Computed properties of AgLiSn2Br6 (R3)

This crystal was built from NaLiSn2Br6 (R3) by replacing Na by Ag.

The geometry is from r2SCAN (our DFT code, 500 eV cutoff) under symmetry constraints. Single-point runs followed with the hybrid HSE06 (VASP). Values from PBEsol (our DFT code) follow a separate relaxation.

Computing times, on virtual CPUs of a shared AMD EPYC server
Method | k-points | One run
r2SCAN (our DFT code) | 4×4×4 | 54 s on 1 CPU
PBEsol (our DFT code) | 4×4×4 | 29 s on 1 CPU
r2SCAN+D3(BJ)-ATM (our DFT code) | 4×4×4 | 39 s on 1 CPU
mTASK (VASP) | 4×4×4 | not given
DD-RSH-CAM (our DFT code) | 3×3×3 | 94 s on 2 CPUs
HSE06 (VASP) | 3×3×3 | not given
One run is the wall time to compute the 10-atom cell from scratch, at fixed geometry with those k-points, plus any analysis of its bands, orbitals and charges, which differs between methods. One run of DD-RSH-CAM (our DFT code) leaves out the run for its permittivity.

The formation energy's elemental references include the Br2 molecule.

The crystal is trigonal (R3). Its primitive cell in fractional coordinates:
a, b, c = 7.864, 7.864, 7.864 Å; α, β, γ = 56.6°, 56.6°, 56.6°
Li 0.5011 0.5011 0.5011
Ag 0.9992 0.9992 0.9992
Br 0.7755 0.1607 0.3654
Br 0.1607 0.3654 0.7755
Br 0.3654 0.7755 0.1607
Br 0.6439 0.2894 0.8621
Br 0.2894 0.8621 0.6439
Br 0.8621 0.6439 0.2894
Sn 0.6876 0.6876 0.6876
Sn 0.1856 0.1856 0.1856

Li has 6 Br at 2.69 to 2.89 Å; Ag has 6 Br at 2.79 to 3.00 Å; Sn has 3 Br at 2.78 to 2.79 Å.

At 0 K, r2SCAN finds no imaginary vibration at the zone centre, though the machine-learned potential PET-OMat-S finds almost no stiffness against one strain.

Band gap (eV): r2SCAN gives 3.13, HSE06 gives 3.57, PBEsol gives 2.39
Formation energy (eV/atom): r2SCAN gives −1.028, PBEsol gives −0.941
Volume per atom (Å³): r2SCAN gives 31.69, PBEsol gives 29.36
Mean static permittivity: r2SCAN gives 13.2, PBEsol gives 22.7
Bulk modulus (GPa): PBEsol gives 21
Harmonic-mean electron mass (m_e): r2SCAN gives 0.929, PBEsol gives 0.886

In r2SCAN the gap is indirect; the valence edge is mainly Br p and Sn s; the conduction edge is mainly Sn p.